Crystal record: CoSbS4 (Cm)

This crystal was derived from FeNbS4 (P3m1; itself made from SnS2 by substitution) by replacing Nb by Sb, then replacing Fe by Co.

How was it computed?
We optimised the atoms and lattice with plane-wave rev-vdW-DF2 in VASP, keeping the symmetry.

Computing times, on virtual CPUs of a shared server
Method | k-points | One run
rev-vdW-DF2 (VASP) | 10×6×3 | 2.7 min on 8 CPUs
r2SCAN+rVV10 (VASP) | 10×6×3 | 4.9 min on 16 CPUs
One run is the wall time to compute the 12-atom cell from scratch, at fixed geometry with those k-points, plus any analysis of its bands, orbitals and charges, which differs between methods.

The relaxed crystal lies within 0.1 Å of the higher symmetry P3m1. In a test of crystals so near a higher symmetry, about one in twenty had stopped over 1 meV per atom short of its minimum. The density of states is a broadened average over interpolated bands, and can be 20% or more from the value at the Fermi level itself. The properties listed below are for a state with no moment on Co. The formation energy's elemental references include the S8 molecule.

Where are the atoms?
The crystal is monoclinic (Cm). Its 12-atom cell in extended XYZ format, in Å:
12
Lattice="3.5338 0 0 0 -0.0152 6.1219 0 -10.5186 -0.0477" pbc="T T T"
S 1.767 -8.175 0.994
S 0 -2.369 2.025
S 0 -0.333 6.111
S 0 -4.889 -0.018
S 0 -8.182 4.055
S 1.767 -2.376 5.086
S 1.767 -0.325 3.05
S 1.767 -4.897 3.043
Co 1.767 -1.388 1.007
Co 0 -1.395 4.068
Sb 0 -6.544 2.019
Sb 1.767 -6.552 5.08

What does the calculation predict?
Method | Formation energy (eV/atom) | Volume per atom (Å³) | Density of states within 0.4 eV of E_F (states/eV per atom)
rev-vdW-DF2 | −0.278 | 18.96 | 0.63

It has no band gap in rev-vdW-DF2, and the states at the Fermi level are mainly S p and Co d.

What is known of its stability?
At 0 K, local-orbital LDA in the program SIESTA finds no imaginary vibration at the zone centre.